Relaxed structures from a DFT study of interstitial Pd in InAs (F-43m)

They can include metastable forms and reference structures, such as a clean host or a free molecule. Learned potentials proposed many of the starting structures, and made any amorphous part.

A periodic cell (As27In27Pd), relaxed in r2SCAN+rVV10:
55
Lattice="9.1235 0 -9.1235 0 9.1235 -9.1235 9.1235 9.1235 0" pbc="T T T"
As 10.757 10.705 -16.761
As 16.71 16.642 -16.801
As 13.705 13.666 -16.741
Pd 8.778 9.507 -15.6
In 6.119 9.123 -15.2
In 9.19 12.222 -15.187
In 12.223 15.212 -15.206
As 10.615 7.661 -13.775
As 13.737 10.639 -13.69
As 10.717 13.701 -13.667
As 16.762 13.678 -13.703
As 13.749 16.715 -13.681
As 7.636 10.709 -13.607
In 6.142 6.073 -12.158
In 12.146 6.151 -12.243
In 3.079 9.113 -12.186
In 9.153 9.148 -12.151
In 12.226 12.162 -12.164
In 9.166 15.211 -12.171
As 10.648 4.607 -10.711
As 13.694 7.615 -10.697
As 4.587 10.633 -10.665
As 16.781 10.635 -10.655
As 7.636 13.671 -10.676
As 10.702 16.709 -10.651
As 7.643 7.606 -10.644
As 10.7 10.644 -10.647
As 13.758 13.661 -10.641
In 0.055 9.109 -9.152
In 6.155 3.024 -9.108
In 3.106 6.064 -9.141
In 9.167 6.102 -9.12
In 6.12 9.134 -9.132
In 12.221 9.135 -9.125
In 9.16 12.161 -9.145
As 7.657 4.567 -7.609
As 4.603 7.6 -7.626
As 10.703 7.603 -7.608
As 7.645 10.642 -7.617
As 13.736 10.64 -7.6
As 10.685 13.676 -7.634
In 6.13 6.095 -6.111
In 9.167 9.119 -6.099
In 3.102 9.156 -6.123
In 6.122 12.161 -6.095
In 12.19 12.156 -6.109
In 9.132 15.188 -6.138
As 4.552 4.602 -4.614
As 7.648 7.596 -4.578
As 10.683 10.634 -4.578
In 6.032 3.11 -3.05
In 6.143 9.129 -3.054
In 9.154 12.154 -3.067
In 3.078 3.115 -0.103
In 6.042 6.039 -0.087

A periodic cell (As27In27Pd, charge +3, atomic moments summing to 0.6 μB), relaxed in r2SCAN+rVV10:
55
Lattice="9.1235 0 -9.1235 0 9.1235 -9.1235 9.1235 9.1235 0" pbc="T T T"
As 10.747 10.622 -16.737
As 13.738 13.684 -16.72
As 16.813 16.664 -16.694
Pd 8.695 9.597 -15.69
As 10.662 7.62 -13.724
As 13.739 10.649 -13.687
As 10.713 13.673 -13.672
As 16.752 13.655 -13.693
As 13.722 16.684 -13.678
As 7.645 10.618 -13.641
In 6.149 6.076 -12.163
In 3.079 9.139 -12.184
In 12.229 12.162 -12.155
In 9.187 9.124 -12.12
As 10.636 4.577 -10.697
As 7.632 7.601 -10.652
As 13.701 7.611 -10.682
As 4.604 10.63 -10.665
As 16.731 10.65 -10.691
As 13.739 13.681 -10.651
As 10.713 16.685 -10.662
As 10.696 10.651 -10.647
As 7.671 13.689 -10.647
In 6.13 3.038 -9.128
In 3.106 6.075 -9.114
In 9.161 6.112 -9.136
In 6.138 9.142 -9.127
In 12.182 9.112 -9.137
In 9.161 12.154 -9.124
As 13.687 10.651 -7.654
As 7.616 4.586 -7.643
As 4.614 7.605 -7.632
As 10.676 7.594 -7.614
As 7.651 10.632 -7.612
As 10.697 13.658 -7.634
In 9.156 3.177 -6.112
In 0.078 6.012 -6.061
In 6.124 6.117 -6.096
In 12.193 6.092 -6.111
In 3.142 9.122 -6.073
In 9.165 9.124 -6.098
In 15.117 9.159 -6.09
In 6.134 12.15 -6.102
In 12.183 12.149 -6.093
As 4.57 4.578 -4.624
As 7.649 7.599 -4.584
As 10.681 10.621 -4.58
In 3.067 6.104 -3.073
In 9.157 6.098 -3.072
In 6.125 9.113 -3.073
In 9.162 12.146 -3.077
In 6.06 3.155 -3.034
In 3.106 3.153 -0.092
In 6.083 6.101 -0.06
In 9.182 9.163 -0.145

A periodic cell (As64In64Pd, charge +2), relaxed in r2SCAN+rVV10:
129
Lattice="-12.1647 0 12.1647 0 12.1647 12.1647 -12.1647 12.1647 0" pbc="T T T"
In -3.036 3.037 -0.002
In -6.067 6.071 0.02
In -9.118 6.091 3.048
In -12.169 9.14 3.034
In -6.085 3.04 3.051
In -3.041 6.089 3.052
As -13.723 13.717 4.536
As -4.584 4.583 4.557
As -7.612 7.628 4.554
As -10.656 10.65 4.568
In -12.136 12.286 6.032
In -9.116 3.041 6.082
In -3.051 3.091 6.072
In -12.146 6.072 6.102
In -6.09 6.115 6.077
In -0.008 6.091 6.081
In -9.12 9.145 6.09
In -18.237 12.151 6.096
As -7.604 4.579 7.583
As -10.621 7.596 7.6
As -4.566 7.617 7.6
As -13.601 10.648 7.572
As -7.597 10.655 7.602
As -16.741 13.72 7.586
As -10.625 13.715 7.62
As -13.691 16.736 7.611
Pd -15.72 9.637 8.616
In -12.169 3.039 9.131
In -6.09 3.088 9.117
In -9.11 6.085 9.127
In -3.046 6.106 9.12
In -12.122 9.121 9.128
In -6.082 9.136 9.122
In -0.011 9.134 9.121
In -9.115 12.166 9.123
In -15.206 12.284 9.118
In -12.166 15.231 9.128
In -9.15 18.244 9.112
As -10.659 4.58 10.633
As -13.7 7.623 10.632
As -7.596 7.608 10.641
As -4.564 10.651 10.64
As -19.796 13.72 10.61
As -7.608 13.694 10.639
As -16.719 16.737 10.641
As -13.687 19.776 10.643
As -16.762 10.649 10.727
As -10.629 10.645 10.652
As -13.66 13.686 10.672
As -10.648 16.73 10.661
In -12.167 0.005 12.164
In -9.145 3.075 12.16
In -12.179 6.103 12.155
In -6.083 6.092 12.16
In -21.297 9.141 12.162
In -15.207 9.123 12.206
In -9.111 9.125 12.168
In -3.045 9.134 12.154
In -12.143 12.149 12.188
In -6.083 12.174 12.152
In -18.295 12.289 12.195
In -15.202 15.232 12.166
In -9.121 15.21 12.168
In -12.163 18.271 12.164
As -13.7 4.578 13.673
As -16.735 7.598 13.705
As -10.657 7.617 13.674
As -13.681 10.646 13.7
As -19.76 10.652 13.673
As -7.605 10.66 13.675
As -22.819 13.699 13.678
As -16.71 13.716 13.708
As -10.637 13.689 13.695
As -4.577 13.698 13.673
As -19.775 16.738 13.68
As -13.666 16.731 13.682
As -7.605 16.723 13.695
As -16.725 19.774 13.674
As -10.636 19.774 13.694
As -13.69 22.81 13.678
In -12.173 3.073 15.187
In -9.142 6.098 15.189
In -18.242 9.146 15.211
In -12.166 9.125 15.217
In -6.089 9.133 15.175
In -21.298 12.189 15.196
In -15.206 12.168 15.217
In -9.117 12.168 15.215
In -3.05 12.181 15.17
In -18.26 15.237 15.214
In -12.161 15.211 15.211
In -15.216 18.244 15.179
As -13.692 7.608 16.733
As -16.728 10.655 16.733
As -10.658 10.659 16.723
As -19.774 13.692 16.721
As -13.689 13.694 16.725
As -7.593 13.675 16.739
As -22.817 16.737 16.72
As -16.721 16.741 16.73
As -10.636 16.725 16.728
As -13.662 19.723 16.705
As -19.793 19.801 16.702
As -16.736 22.824 16.69
In -15.156 21.329 18.126
In -15.209 9.136 18.249
In -9.159 9.131 18.239
In -18.25 12.18 18.245
In -12.177 12.173 18.249
In -21.283 15.235 18.234
In -15.213 15.207 18.248
In -18.293 18.265 18.199
As -13.691 10.65 19.767
As -16.727 13.686 19.768
As -10.659 13.7 19.756
As -19.765 16.741 19.772
As -13.681 16.714 19.764
As -16.728 19.724 19.773
As -22.823 19.772 19.769
As -19.811 22.824 19.758
In -15.208 12.17 21.287
In -9.162 12.182 21.283
In -18.249 15.207 21.281
In -15.201 18.216 21.298
In -18.374 21.33 21.338
As -13.686 13.679 22.809
As -16.732 16.711 22.817
As -19.792 19.723 22.834
As -22.817 22.81 22.806

A periodic cell (As64In64Pd, charge +1, atomic moments summing to 0.6 μB), relaxed in r2SCAN+rVV10:
129
Lattice="-12.1647 0 12.1647 0 12.1647 12.1647 -12.1647 12.1647 0" pbc="T T T"
In -9.123 9.136 0.032
In -6.068 3.042 3.026
In -9.111 6.089 3.04
In -6.08 9.126 3.044
In -12.163 9.13 3.051
In -9.125 12.17 3.051
As -4.554 4.558 4.555
As -7.597 7.606 4.563
As -10.642 10.646 4.569
As -13.678 13.676 4.552
In -5.993 0.038 5.995
In -9.113 3.047 6.08
In -3.022 3.045 6.068
In -12.145 6.079 6.079
In -6.074 6.084 6.075
In -15.173 9.112 6.08
In -9.12 9.125 6.083
In -3.044 9.127 6.08
In -12.164 12.163 6.084
In -6.082 12.162 6.082
In -9.123 15.185 6.08
As -7.596 4.568 7.596
As -10.637 7.602 7.601
As -4.563 7.607 7.598
As -13.68 10.64 7.609
As -7.6 10.643 7.601
As -16.711 13.689 7.607
As -10.645 13.678 7.607
As -13.674 16.734 7.6
In -9.112 0.038 9.111
In -12.16 3.049 9.121
In -6.081 3.05 9.114
In -15.172 6.072 9.121
In -9.119 6.084 9.119
In -3.04 6.091 9.113
In -12.154 9.121 9.122
In -6.082 9.126 9.121
In -0.032 9.137 9.123
In -18.142 9.162 9.105
In -15.193 12.167 9.124
In -9.121 12.16 9.122
In -3.05 12.17 9.125
In -12.17 15.198 9.116
In -6.077 15.184 9.123
In -9.139 18.146 9.146
As -10.641 4.567 10.639
As -13.679 7.607 10.642
As -7.601 7.602 10.638
As -10.643 10.644 10.643
As -4.568 10.646 10.643
As -19.761 13.7 10.646
As -7.605 13.679 10.645
As -16.718 16.726 10.63
As -13.7 19.771 10.65
As -16.714 10.671 10.682
As -13.689 13.691 10.653
As -10.681 16.704 10.686
In -6.079 6.081 12.147
In -15.182 3.023 12.158
In -9.123 3.05 12.159
In -18.17 6.043 12.178
In -12.161 6.083 12.159
In -15.186 9.126 12.172
In -9.121 9.122 12.155
In -3.052 9.13 12.164
In -18.259 12.194 12.186
In -12.158 12.17 12.161
In -6.083 12.164 12.165
In -15.209 15.218 12.168
In -9.115 15.195 12.175
In -12.184 18.271 12.185
As -13.677 4.554 13.677
As -16.711 7.612 13.693
As -10.645 7.607 13.678
As -7.608 10.641 13.681
As -19.764 10.657 13.7
As -13.686 10.665 13.686
As -22.796 13.674 13.671
As -16.727 13.705 13.698
As -10.651 13.689 13.693
As -4.55 13.676 13.679
As -19.757 16.723 13.67
As -13.695 16.734 13.697
As -7.597 16.731 13.678
As -16.724 19.754 13.674
As -10.648 19.77 13.701
As -13.666 22.798 13.667
In -12.157 3.024 15.183
In -15.194 6.075 15.197
In -9.122 6.074 15.172
In -12.172 9.127 15.186
In -6.082 9.114 15.176
In -15.211 12.176 15.21
In -9.123 12.166 15.196
In -18.25 15.224 15.22
In -12.167 15.217 15.209
In -15.22 18.25 15.221
In -15.181 24.32 15.182
As -13.69 7.612 16.714
As -16.725 10.645 16.724
As -10.682 10.67 16.715
As -19.761 13.681 16.727
As -13.699 13.705 16.726
As -7.604 13.688 16.713
As -22.784 16.701 16.699
As -16.748 16.748 16.748
As -10.628 16.725 16.717
As -19.767 19.755 16.697
As -13.67 19.753 16.723
As -16.696 22.767 16.698
In -9.108 9.161 18.144
In -12.169 6.049 18.173
In -15.22 15.224 18.249
In -12.188 12.193 18.256
In -18.277 18.27 18.277
As -19.733 22.889 19.733
As -13.7 10.657 19.764
As -16.725 13.681 19.761
As -10.646 13.699 19.759
As -19.769 16.694 19.771
As -13.67 16.723 19.756
As -22.878 19.743 19.771
As -16.694 19.755 19.766
Pd -20.772 20.778 20.78
As -13.67 13.674 22.797
As -16.698 16.701 22.787
As -22.785 22.801 22.787
As -19.762 19.743 22.884
In -24.308 24.32 24.308

A periodic cell (As64In64Pd), relaxed in r2SCAN+rVV10:
129
Lattice="-12.1647 0 12.1647 0 12.1647 12.1647 -12.1647 12.1647 0" pbc="T T T"
In -6.016 6.017 0.02
In -9.104 9.113 0.014
In -6.073 3.035 3.038
In -9.117 6.082 3.04
In -12.16 9.125 3.045
In -6.08 9.122 3.04
In -9.121 12.169 3.046
As -4.554 4.557 4.557
As -7.599 7.601 4.562
As -10.641 10.646 4.565
As -13.678 13.681 4.555
In -6.012 0.011 6.018
In -0.014 6.021 6.021
In -9.115 3.036 6.081
In -12.154 6.079 6.08
In -6.076 6.077 6.077
In -15.183 9.119 6.085
In -9.121 9.123 6.082
In -3.04 9.122 6.082
In -12.161 12.167 6.084
In -6.081 12.161 6.081
In -15.198 15.202 6.076
In -9.117 15.194 6.087
As -7.599 4.561 7.599
As -10.642 7.604 7.604
As -4.561 7.601 7.601
As -7.604 10.645 7.604
As -13.681 10.652 7.609
As -16.715 13.686 7.598
As -10.647 13.688 7.609
As -13.684 16.721 7.6
In -9.108 0.014 9.107
In -12.164 3.046 9.122
In -6.08 3.038 9.117
In -15.188 6.087 9.12
In -9.12 6.081 9.121
In -3.039 6.082 9.119
In -12.162 9.126 9.125
In -6.082 9.123 9.122
In -0.014 9.112 9.107
In -18.169 9.156 9.148
In -15.197 12.177 9.129
In -9.125 12.166 9.126
In -3.045 12.167 9.123
In -12.166 15.21 9.129
In -6.084 15.191 9.12
In -9.142 18.18 9.154
As -10.643 4.565 10.643
As -13.683 7.611 10.65
As -7.603 7.604 10.643
As -10.645 10.647 10.646
As -4.563 10.645 10.643
As -19.769 13.697 10.644
As -7.607 13.686 10.65
As -16.724 16.724 10.636
As -13.695 19.77 10.644
As -16.715 10.686 10.679
As -13.684 13.695 10.653
As -10.675 16.725 10.68
In -9.123 3.046 12.164
In -12.163 6.084 12.163
In -6.08 6.08 12.156
In -15.204 9.131 12.171
In -9.124 9.126 12.163
In -3.044 9.124 12.164
In -18.262 12.192 12.188
In -12.165 12.169 12.168
In -6.082 12.165 12.164
In -15.209 15.215 12.172
In -9.127 15.206 12.171
In -12.186 18.268 12.188
As -13.679 4.557 13.681
As -16.717 7.602 13.688
As -10.65 7.61 13.684
As -7.607 10.65 13.684
As -19.766 10.651 13.697
As -13.69 10.655 13.689
As -22.802 13.671 13.67
As -16.731 13.706 13.701
As -10.651 13.692 13.689
As -4.553 13.679 13.681
As -19.764 16.728 13.68
As -13.699 16.736 13.701
As -7.598 16.718 13.689
As -16.726 19.763 13.678
As -10.641 19.771 13.696
As -13.667 22.801 13.669
In -15.2 6.079 15.203
In -9.12 6.087 15.188
In -12.173 9.13 15.203
In -6.084 9.119 15.187
In -15.212 12.176 15.211
In -9.126 12.173 15.203
In -24.322 15.187 15.186
In -18.248 15.23 15.226
In -12.171 15.214 15.211
In -15.224 18.251 15.226
In -15.181 24.323 15.184
As -13.686 7.603 16.72
As -16.724 10.641 16.725
As -10.679 10.682 16.716
As -19.762 13.685 16.728
As -13.701 13.705 16.731
As -7.594 13.683 16.72
As -22.784 16.698 16.697
As -10.634 16.723 16.725
As -19.777 19.778 16.706
As -13.675 19.764 16.726
As -16.691 22.782 16.693
As -16.761 16.766 16.762
In -9.151 9.15 18.173
In -15.225 15.229 18.248
In -12.188 12.19 18.261
In -18.29 18.296 18.291
As -22.89 19.735 19.731
As -19.732 22.892 19.728
As -13.696 10.649 19.767
As -16.726 13.684 19.764
As -10.646 13.697 19.768
As -19.773 16.712 19.777
As -13.68 16.728 19.764
As -16.703 19.779 19.776
Pd -20.768 20.769 20.773
As -13.668 13.67 22.803
As -16.694 16.696 22.785
As -22.781 22.783 22.782
As -19.719 19.739 22.895
In -15.183 15.185 24.325
In -24.3 24.302 24.302

A periodic cell (As27In27Pd, charge +2), relaxed in r2SCAN+rVV10:
55
Lattice="9.1235 0 -9.1235 0 9.1235 -9.1235 9.1235 9.1235 0" pbc="T T T"
As 10.669 10.627 -16.75
As 13.702 13.676 -16.729
As 16.737 16.704 -16.718
In 6.111 9.125 -15.2
In 9.13 12.112 -15.203
In 15.208 12.177 -15.191
In 12.225 15.232 -15.2
As 10.635 7.593 -13.692
As 7.604 10.634 -13.677
As 13.648 10.647 -13.704
As 10.657 13.683 -13.725
As 16.725 13.677 -13.677
As 13.703 16.743 -13.669
In 9.12 3.046 -12.167
In 6.088 6.094 -12.164
In 9.126 9.128 -12.166
In 3.048 9.136 -12.148
In 12.147 12.179 -12.127
In 15.085 9.24 -12.037
As 10.648 4.551 -10.659
As 7.584 7.622 -10.655
As 7.61 13.654 -10.651
As 10.641 16.712 -10.665
As 13.654 7.553 -10.604
As 10.632 10.621 -10.632
As 16.749 10.645 -10.608
As 4.556 10.66 -10.647
As 13.68 13.691 -10.647
In 9.115 6.1 -9.188
In 12.171 3.069 -9.123
In 0.01 9.103 -9.109
In 6.065 9.147 -9.129
In 12.134 9.129 -9.087
In 9.12 12.162 -9.11
In 15.154 12.159 -9.122
In 6.114 15.198 -9.118
In 12.137 15.203 -9.127
As 7.64 4.525 -7.639
As 4.554 7.587 -7.632
As 10.594 7.557 -7.559
As 7.586 10.637 -7.604
As 13.68 10.61 -7.581
As 10.638 13.666 -7.603
In 0.006 6.071 -6.076
In 6.033 6.114 -6.052
In 3.036 9.104 -6.092
In 12.153 12.16 -6.088
In 9.082 9.176 -6.044
Pd 8.848 6.003 -5.891
As 4.548 4.54 -4.571
As 10.648 10.633 -4.551
As 7.511 7.682 -4.506
In 6.079 3.052 -3.053
In 3.031 6.09 -3.06
In 9.067 6.115 -3.025

A periodic cell (As64In64Pd), relaxed in r2SCAN+rVV10:
129
Lattice="-12.1647 0 12.1647 0 12.1647 12.1647 -12.1647 12.1647 0" pbc="T T T"
In -6.086 6.09 0.008
In -9.12 6.084 3.048
In -3.041 6.081 3.041
In -15.193 12.157 3.033
As -10.622 10.614 4.533
As -4.56 4.555 4.557
As -7.596 7.601 4.563
As -13.683 13.683 4.553
In -12.185 12.101 6.022
In -9.12 3.039 6.08
In -3.039 3.037 6.077
In -12.162 6.083 6.082
In -6.079 6.077 6.079
In -0.006 6.09 6.083
In -9.116 9.113 6.085
In -6.095 12.179 6.098
As -7.601 4.56 7.6
As -10.644 7.602 7.605
As -4.564 7.604 7.595
As -13.688 10.635 7.604
As -7.604 10.635 7.604
As -16.725 13.682 7.597
As -10.724 13.659 7.559
As -13.697 16.735 7.596
Pd -8.694 14.8 8.7
In -9.119 -0.002 9.119
In -12.16 3.039 9.122
In -6.08 3.039 9.12
In -15.201 6.082 9.123
In -9.122 6.08 9.122
In -3.049 6.086 9.117
In -12.167 9.118 9.125
In -6.085 9.116 9.117
In -9.135 12.122 9.13
In -15.208 12.163 9.12
In -12.195 15.193 9.106
As -10.643 4.562 10.644
As -13.686 7.601 10.647
As -7.606 7.604 10.642
As -16.726 10.641 10.64
As -4.53 10.616 10.623
As -19.765 13.684 10.641
As -13.699 13.685 10.649
As -16.729 16.728 10.64
As -10.616 16.694 10.614
As -13.667 19.749 10.63
As -10.666 10.642 10.657
As -7.567 13.645 10.728
In -12.135 18.223 12.133
In -15.197 3.043 12.164
In -9.121 3.04 12.161
In -12.164 6.082 12.166
In -6.083 6.085 12.16
In -15.207 9.124 12.165
In -9.127 9.127 12.159
In -6.012 12.106 12.19
In -24.321 12.161 12.161
In -18.245 12.163 12.161
In -12.18 12.173 12.175
In -15.214 15.206 12.164
In -9.112 15.19 12.19
In -15.18 21.265 12.154
As -13.683 4.563 13.686
As -16.725 7.606 13.69
As -10.646 7.608 13.681
As -19.76 10.637 13.677
As -13.694 10.645 13.692
As -7.602 10.637 13.683
As -22.806 13.685 13.682
As -16.727 13.681 13.684
As -10.656 13.683 13.697
As -4.546 13.686 13.689
As -19.768 16.729 13.68
As -13.664 16.714 13.662
As -7.602 16.733 13.693
As -10.631 19.749 13.666
As -16.715 19.762 13.677
As -13.676 22.798 13.677
In -12.163 3.041 15.201
In -9.124 6.087 15.195
In -18.244 9.128 15.211
In -12.165 9.125 15.205
In -6.073 9.121 15.192
In -21.279 12.16 15.189
In -15.215 12.164 15.214
In -9.119 12.165 15.201
In -18.246 15.206 15.192
In -12.168 15.204 15.213
In -6.081 15.202 15.201
In -15.178 18.239 15.178
In -12.153 21.265 15.181
As -13.688 7.606 16.724
As -10.638 10.643 16.721
As -16.738 10.653 16.739
As -19.761 13.679 16.706
As -13.686 13.68 16.729
As -7.598 13.682 16.724
As -22.82 16.743 16.712
As -16.692 16.708 16.694
As -10.643 16.726 16.728
As -19.767 19.775 16.709
As -13.677 19.762 16.715
As -16.717 22.803 16.715
In -15.209 9.128 18.244
In -9.121 9.123 18.242
In -12.158 12.163 18.242
In -21.288 15.214 18.185
In -15.193 15.204 18.25
In -18.175 18.287 18.174
In -15.196 21.284 18.235
In -18.24 24.323 18.238
As -19.713 16.808 19.713
As -13.672 10.636 19.759
As -16.704 13.676 19.767
As -10.641 13.683 19.765
As -13.68 16.727 19.77
As -22.807 19.767 19.761
As -16.712 19.775 19.767
As -19.763 22.806 19.762
In -15.181 12.157 21.281
In -18.189 15.205 21.294
In -21.264 18.251 21.262
In -24.32 21.284 21.282
In -18.246 21.286 21.286
As -13.679 13.684 22.809
As -16.717 16.74 22.823
As -19.765 19.766 22.808
As -22.803 22.807 22.803
In -21.283 21.285 24.323

A periodic cell (As27In27Pd), relaxed in r2SCAN+rVV10:
55
Lattice="9.1235 0 -9.1235 0 9.1235 -9.1235 9.1235 9.1235 0" pbc="T T T"
As 13.672 13.726 -16.768
As 10.707 10.716 -16.667
As 16.74 16.78 -16.704
In 15.157 12.163 -15.219
In 18.215 15.209 -15.193
Pd 12.202 12.377 -14.908
As 10.613 7.603 -13.682
As 7.581 10.65 -13.688
As 16.672 13.686 -13.703
As 13.644 16.726 -13.708
As 13.688 10.614 -13.649
As 10.481 13.804 -13.615
In 12.142 6.095 -12.157
In 9.091 9.126 -12.168
In 12.086 12.193 -12.167
In 18.209 12.19 -12.181
In 15.155 15.208 -12.183
In 15.223 9.13 -12.104
As 10.603 4.576 -10.655
As 7.563 7.591 -10.669
As 4.546 10.641 -10.671
As 13.638 13.689 -10.658
As 13.653 7.615 -10.636
As 10.601 10.646 -10.649
As 16.722 10.678 -10.616
As 7.551 13.682 -10.608
As 10.651 16.785 -10.588
In 9.147 0.088 -9.071
In 9.085 6.098 -9.129
In 15.221 6.164 -9.106
In 6.061 9.124 -9.146
In 12.128 9.137 -9.124
In 9.093 12.161 -9.109
In 15.163 12.192 -9.126
In 12.143 15.198 -9.107
As 7.574 4.565 -7.61
As 4.553 7.598 -7.615
As 10.607 7.604 -7.61
As 7.559 10.636 -7.609
As 13.652 10.652 -7.609
As 10.607 13.687 -7.597
In 9.098 3.082 -6.054
In 6.06 6.081 -6.077
In 12.097 6.085 -6.067
In 3.054 9.098 -6.058
In 9.093 9.129 -6.087
In 15.173 9.146 -6.076
In 12.134 12.169 -6.082
As 4.527 4.568 -4.564
As 7.562 7.621 -4.562
As 10.604 10.65 -4.567
In 6.062 3.06 -3.053
In 12.142 9.134 -3.063
In 9.021 6.209 -2.9
In 3.049 3.073 -0.045

A periodic cell (As27In27Pd, charge +2), relaxed in HSE06:
55
Lattice="9.1235 0 -9.1235 0 9.1235 -9.1235 9.1235 9.1235 0" pbc="T T T"
As 10.764 10.616 -16.764
As 13.747 13.695 -16.72
As 16.78 16.685 -16.725
Pd 8.649 9.629 -15.732
As 10.665 7.61 -13.719
As 13.737 10.639 -13.693
As 10.715 13.668 -13.672
As 16.753 13.669 -13.704
As 13.709 16.672 -13.67
As 7.616 10.617 -13.625
In 6.143 6.063 -12.158
In 12.231 12.147 -12.154
In 9.177 9.112 -12.134
As 10.648 4.573 -10.694
As 7.633 7.597 -10.651
As 13.706 7.616 -10.676
As 4.608 10.633 -10.662
As 16.755 10.653 -10.692
As 10.718 16.673 -10.675
As 10.689 10.642 -10.65
As 7.671 13.698 -10.636
As 13.738 13.671 -10.645
In 6.133 3.024 -9.128
In 3.108 6.068 -9.115
In 9.165 6.102 -9.145
In 6.138 9.133 -9.127
In 12.187 9.119 -9.135
In 9.168 12.149 -9.126
As 7.63 4.575 -7.638
As 4.62 7.597 -7.625
As 10.679 7.592 -7.618
As 7.651 10.635 -7.612
As 13.688 10.655 -7.634
As 10.686 13.675 -7.629
In 3.058 3.043 -6.096
In 9.166 3.169 -6.104
In 0.052 6.038 -6.084
In 6.131 6.105 -6.095
In 12.189 6.085 -6.11
In 3.131 9.108 -6.081
In 9.165 9.116 -6.101
In 6.13 12.145 -6.099
In 15.107 9.171 -6.043
As 4.573 4.583 -4.61
As 7.649 7.599 -4.578
As 10.681 10.629 -4.586
In 3.079 0.02 -3.063
In 3.064 6.111 -3.069
In 9.159 6.086 -3.075
In 6.126 9.118 -3.067
In 9.162 12.157 -3.089
In 6.076 3.171 -3.027
In 9.225 9.172 -0.152
In 3.111 3.165 -0.071
In 6.086 6.099 -0.057

A periodic cell (As27In27Pd, charge +1, net moment 1 μB), relaxed in HSE06:
55
Lattice="9.1235 0 -9.1235 0 9.1235 -9.1235 9.1235 9.1235 0" pbc="T T T"
As 13.682 13.663 -16.753
As 16.759 16.672 -16.758
As 10.665 10.61 -16.748
In 15.178 12.185 -15.178
As 10.647 7.59 -13.679
As 7.619 10.643 -13.684
As 13.687 10.61 -13.684
As 10.585 13.651 -13.672
As 16.752 13.661 -13.684
As 13.713 16.786 -13.716
Pd 12.683 14.682 -12.677
In 6.198 6.122 -12.187
In 9.128 9.112 -12.173
In 12.153 12.046 -12.137
As 4.57 10.645 -10.651
As 16.751 10.607 -10.666
As 7.595 13.675 -10.652
As 10.669 16.706 -10.668
As 10.646 4.553 -10.648
As 7.61 7.629 -10.605
As 13.678 7.59 -10.649
As 10.602 10.62 -10.599
As 13.68 13.651 -10.576
In 6.165 2.998 -9.12
In 3.044 6.094 -9.091
In 9.134 6.074 -9.135
In 12.176 9.111 -9.123
In 6.071 9.151 -9.1
In 9.102 12.191 -9.098
In 9.153 18.222 -9.148
As 7.608 4.57 -7.605
As 4.569 7.605 -7.593
As 10.603 7.627 -7.611
As 13.689 10.638 -7.616
As 7.584 10.668 -7.586
As 10.655 13.673 -7.594
In 6.185 0.028 -6.175
In 9.126 3.004 -6.154
In 12.187 6.124 -6.195
In 3.058 3.041 -6.079
In 0.023 6.068 -6.074
In 6.081 6.082 -6.08
In 3.041 9.106 -6.075
In 9.102 9.153 -6.071
As 4.567 4.559 -4.565
As 7.596 7.604 -4.572
As 10.652 10.645 -4.572
In 3.053 0.026 -3.053
In 6.08 3.042 -3.051
In 0.023 3.028 -3.04
In 3.043 6.071 -3.043
In 9.093 6.094 -3.041
In 6.08 9.104 -3.041
In 3.039 3.03 -0.021
In 6.073 6.071 -0.021

A periodic cell (As27In27Pd), relaxed in HSE06:
55
Lattice="9.1235 0 -9.1235 0 9.1235 -9.1235 9.1235 9.1235 0" pbc="T T T"
As 10.664 10.608 -16.754
As 16.764 16.685 -16.764
As 13.671 13.694 -16.749
In 15.278 18.236 -15.269
In 15.161 12.217 -15.16
As 10.646 7.601 -13.68
As 7.609 10.629 -13.696
As 13.678 10.628 -13.672
As 10.58 13.648 -13.725
As 16.749 13.693 -13.676
As 13.721 16.788 -13.728
Pd 12.698 14.672 -12.689
In 9.132 9.131 -12.163
In 6.085 12.152 -12.177
In 6.17 6.117 -12.138
In 12.151 12.093 -12.127
As 4.559 10.644 -10.652
As 16.758 10.604 -10.665
As 7.597 13.676 -10.658
As 10.679 16.685 -10.678
As 10.641 4.562 -10.643
As 7.619 7.646 -10.607
As 13.681 7.6 -10.648
As 10.613 10.643 -10.606
As 13.742 13.656 -10.57
In 9.168 18.203 -9.163
In 6.145 2.974 -9.113
In 3.07 6.062 -9.116
In 9.12 6.08 -9.122
In 12.167 9.124 -9.126
In 6.072 9.155 -9.096
In 9.096 12.185 -9.094
As 7.609 4.548 -7.609
As 4.566 7.6 -7.598
As 10.606 7.64 -7.618
As 13.699 10.623 -7.607
As 7.567 10.684 -7.568
As 10.661 13.674 -7.599
In 12.133 6.11 -6.163
In 3.06 3.03 -6.085
In 9.12 2.984 -6.138
In 0.026 6.069 -6.081
In 6.088 6.074 -6.088
In 3.051 9.113 -6.076
In 9.098 9.154 -6.075
As 4.567 4.555 -4.566
As 7.6 7.596 -4.57
As 10.652 10.645 -4.566
In 9.117 6.061 -3.067
In 6.083 9.108 -3.051
In 12.186 9.124 -3.065
In 0.014 3.038 -3.046
In 3.043 6.076 -3.042
In 3.045 3.038 -0.012
In 6.079 6.07 -0.022
